Relaxed structures: WSTe

The S and Te atoms of WSTe were arranged in different patterns on the sites that they share. All patterns used one cell of 12 atoms with 8 of these sites, and the atoms and the lattice relaxed.

WSTe (R3m), R3m order with 40% unlike pairs, relaxed in PBE+D3(BJ):
{"group": "R3m", "cell": {"a": 3.327, "c": 19.31}, "sites": [["S", "3a", 0, 0, 0.5826], ["Te", "3a", 0, 0, 0.7588], ["W", "3a", 0, 0, 0.9926]]}

WSTe (Pm), relaxed in PBE+D3(BJ):
{"group": "Pm", "cell": {"a": 5.695, "b": 3.34, "c": 7.166, "beta": 113.12}, "sites": [["S", "1a", 0.5497, 0, 0.7681], ["S", "1a", 0.7793, 0, 0.2332], ["Te", "1b", 0.0276, 0.5, 0.7149], ["Te", "1b", 0.3101, 0.5, 0.2864], ["W", "1a", 0.9881, 0, 0.0007], ["W", "1b", 0.5132, 0.5, 0.0006]]}

WSTe (P1), relaxed in PBE+D3(BJ):
12
Lattice="-3.3051 -5.7539 0.0308 3.3011 -5.7515 0.0274 -3.3068 -1.9534 6.7873" pbc="T T T"
W 0.009 -11.465 0.079
W -1.593 -8.621 0.055
S 1.644 -4.784 1.502
S 0.003 -7.656 1.589
Te -3.336 -7.675 1.921
Te -1.607 -4.778 1.96
Te -1.644 -6.755 4.892
Te -3.328 -3.878 4.93
S -3.328 -9.626 5.277
S -4.949 -6.766 5.338
W -1.74 -10.588 6.821
W -3.302 -7.752 6.814

WSTe (R3m), R3m order with 55% unlike pairs, relaxed in PBE+D3(BJ):
{"group": "R3m", "cell": {"a": 6.62, "c": 20.421}, "sites": [["S", "3a", 0, 0, 0.2648], ["S", "9b", 0.0021, 0.5011, 0.4098], ["Te", "3a", 0, 0, 0.4303], ["Te", "9b", 0.1689, 0.3378, 0.5753], ["W", "3a", 0, 0, 0.0048], ["W", "9b", 0.1672, 0.3344, 0.3363]]}
